NaZn2AlSe4 (P1)

This crystal was modelled from NaMg2AlSe4 (I-42m) by replacing Mg by Zn, then rearranging the Na and Zn atoms into a pattern of space group P1.

How was it computed?
We optimised the atoms and lattice with plane-wave PBEsol in VASP. We then ran the hybrid HSE06 (VASP) on the result. For comparison we relaxed it with the machine-learned potential PET-OMAD-S.

Computing times, on virtual CPUs of a shared Intel Xeon server
Method | k-points | One run
PBEsol (VASP) | 4×4×3 | not given
r2SCAN (GPAW) | 4×4×3 | 18 min on 8 CPUs
r2SCANh (VASP) | 2×2×2 | not given
HSE06 (VASP) | 2×2×2 | not given
PET-OMAD-S | n/a | under 1 s on 1 CPU
One run is the wall time to compute the 16-atom cell from scratch, at fixed geometry with those k-points, plus any analysis of its bands, orbitals and charges, which differs between methods.

What does the calculation predict?
Property | PBEsol | HSE06 | PET-OMAD-S
Band gap (eV) | 1.15 | 2.32 | n/a
Formation energy (eV/atom) | −0.759 | n/a | −0.763
Volume per atom (Å³) | 24.23 | n/a | 24.24
Bulk modulus (GPa) | n/a | n/a | 41

In PBEsol the gap is direct in this ordered cell; the valence edge is mainly Se p; the conduction edge is mainly Zn s and Se s.

What is known of its stability?
At 0 K, PET-OMAD-S finds no imaginary vibration in a supercell of 32 atoms. In PBEsol another ordering, of space group Fmm2, lies 23 meV/atom lower.

Where are the atoms?
Triclinic, P1 (No. 1), with a = 6.878 Å, b = 7.058 Å, c = 8.411 Å, α = 89.5°, β = 89.8°, γ = 71.7°
Na (0.957, 0.008, 0.976), (0.454, 0.013, 0.763)
Zn (0.514, 0.498, 0.499), (0.012, 0.497, 0.255), (0.016, 0.514, 0.746), (0.502, 0.985, 0.260)
Al (0.511, 0.521, 0.011), (0.001, 0.977, 0.486)
Se (0.367, 0.864, 0.037), (0.899, 0.351, 0.500), (0.862, 0.862, 0.705), (0.396, 0.362, 1/4), (0.880, 0.412, 0.000), (0.366, 0.862, 0.489), (0.391, 0.414, 0.764), (0.872, 0.861, 0.258)